Relaxed structures: Li3BaNb4O12

One point defect at a time was put into Li3BaNb4O12: O vacancy; Nb vacancy. The perfect cell has 40 atoms. Its lattice was held, and the atoms relaxed.

A neutral O vacancy in Li3BaNb4O12 (Im-3), 40-atom cell, relaxed in r2SCAN:
39
Lattice="0 0 7.7209 0 -7.7209 0 7.7209 0 0" pbc="T T T"
Ba 7.707 -7.708 0
O 2.342 -6.28 0
Li 7.617 -3.855 0
Li 3.793 -3.704 0
O 2.272 -1.56 0
O 5.392 -1.49 0
Li 3.712 -0.199 0
O 0.044 -5.415 1.507
O 5.377 -3.89 1.53
O 7.701 -2.293 1.51
O 2.364 -3.872 1.57
Nb 1.922 -5.793 1.9
Nb 1.898 -1.95 1.932
Nb 5.78 -1.869 1.942
Nb 5.796 -5.718 1.986
O 3.926 -6.154 2.292
O 3.845 -1.582 2.345
O 1.524 -0.012 2.285
O 6.211 0.001 2.263
Li 0.067 -7.62 3.86
O 1.655 -5.434 3.86
O 6.32 -5.409 3.86
Ba 3.853 -3.855 3.86
Li 0.032 -3.787 3.86
O 1.556 -2.385 3.86
O 6.131 -2.357 3.86
Li 3.759 -0.025 3.86
O 3.926 -6.154 5.429
O 3.845 -1.582 5.376
O 1.524 -0.012 5.435
O 6.211 0.001 5.458
Nb 5.796 -5.718 5.735
Nb 1.922 -5.793 5.821
Nb 1.898 -1.95 5.788
Nb 5.78 -1.869 5.779
O 0.044 -5.415 6.213
O 2.364 -3.872 6.15
O 5.377 -3.89 6.191
O 7.701 -2.293 6.211

A neutral O vacancy in Li3BaNb4O12 (Im-3), 40-atom cell, relaxed in PBEsol:
39
Lattice="0 0 7.6916 0 -7.6916 0 7.6916 0 0" pbc="T T T"
Ba 7.686 -7.685 0
O 2.339 -6.26 0
Li 7.596 -3.848 0
Li 3.782 -3.718 0
O 2.261 -1.545 0
O 5.364 -1.465 0
Li 3.703 -0.185 0
O 0.034 -5.396 1.498
O 5.354 -3.866 1.531
O 7.669 -2.278 1.499
O 2.351 -3.855 1.563
Nb 1.924 -5.777 1.898
Nb 1.896 -1.944 1.924
Nb 5.754 -1.881 1.925
Nb 5.791 -5.708 1.988
O 6.182 -7.674 2.245
O 3.905 -6.121 2.288
O 3.826 -1.576 2.342
O 1.511 -0.011 2.279
Li 0.072 -7.664 3.846
O 1.645 -5.399 3.846
O 6.278 -5.355 3.846
Li 0.046 -3.776 3.846
Ba 3.838 -3.84 3.846
O 1.546 -2.375 3.846
O 6.107 -2.326 3.846
Li 3.761 -0.029 3.846
O 3.826 -1.576 5.35
O 6.182 -7.674 5.446
O 3.905 -6.121 5.404
O 1.511 -0.011 5.413
Nb 5.791 -5.708 5.704
Nb 1.924 -5.777 5.794
Nb 1.896 -1.944 5.768
Nb 5.754 -1.881 5.766
O 2.351 -3.855 6.129
O 0.034 -5.396 6.194
O 5.354 -3.866 6.16
O 7.669 -2.278 6.193

A neutral Nb vacancy in Li3BaNb4O12 (Im-3), 40-atom cell, relaxed in r2SCAN:
39
Lattice="0 0 7.7209 0 -7.7209 0 7.7209 0 0" pbc="T T T"
O 5.517 -6.055 0.028
Li 3.826 -3.685 0.026
O 5.346 -1.522 0.026
O 2.233 -6.293 0.093
O 2.155 -1.729 0.092
O 7.594 -2.212 1.492
O 2.305 -3.915 1.585
O 5.232 -3.812 1.639
O 7.675 -5.491 1.698
Nb 5.774 -5.631 1.847
Nb 2.025 -5.767 1.892
Nb 1.921 -1.824 1.974
Nb 5.792 -1.815 2.038
O 6.025 -7.683 2.228
O 1.499 0 2.336
O 3.775 -1.575 2.428
O 3.827 -6.087 2.473
O 1.324 -2.507 3.641
Li 7.713 -3.95 3.759
Li 3.762 -7.679 3.888
O 1.572 -5.328 3.91
O 6.097 -5.229 3.907
O 6.103 -2.321 3.852
Ba 3.687 -3.689 4.028
Li 0.553 -1.054 4.594
O 4.075 -1.331 5.265
O 3.905 -6.125 5.394
O 6.25 -7.639 5.497
O 1.731 -7.652 5.554
Nb 1.811 -5.766 5.748
Nb 5.757 -5.822 5.683
Nb 5.76 -1.997 5.941
O 7.62 -2.155 6.086
O 7.718 -5.407 6.227
O 5.291 -3.821 6.173
O 2.467 -4.093 6.371
Li 3.221 -0.503 6.804
Li 0.964 -3.235 7.216
Ba 0.006 -0.006 7.711

A neutral Nb vacancy in Li3BaNb4O12 (Im-3), 40-atom cell, relaxed in PBEsol:
39
Lattice="0 0 7.6916 0 -7.6916 0 7.6916 0 0" pbc="T T T"
O 5.508 -6.03 0.02
Li 3.831 -3.646 0.033
O 5.321 -1.517 0.015
O 2.217 -6.266 0.095
O 2.142 -1.721 0.086
O 7.574 -2.205 1.471
O 2.293 -3.895 1.592
O 5.209 -3.801 1.624
O 7.654 -5.497 1.694
Nb 1.983 -5.749 1.903
Nb 5.732 -5.639 1.86
Nb 1.898 -1.839 1.972
Nb 5.764 -1.836 2.007
O 5.999 -7.658 2.198
O 1.499 -0.005 2.345
O 3.765 -1.585 2.414
O 3.817 -6.068 2.467
O 1.325 -2.5 3.65
Li 7.669 -3.914 3.81
O 6.087 -2.32 3.828
Li 3.692 -7.654 3.872
O 1.582 -5.307 3.903
O 6.077 -5.211 3.88
Ba 3.683 -3.686 4.005
Li 0.531 -1.003 4.54
O 4.043 -1.339 5.234
O 3.891 -6.1 5.379
O 1.729 -7.624 5.542
O 6.24 -7.612 5.475
Nb 5.749 -5.792 5.674
Nb 1.83 -5.735 5.757
Nb 5.728 -1.961 5.885
O 7.602 -2.135 6.045
O 5.285 -3.805 6.127
O 0.003 -5.373 6.203
O 2.476 -4.058 6.353
Li 3.228 -0.505 6.787
Li 0.947 -3.23 7.187
Ba 0.009 -0.01 7.678
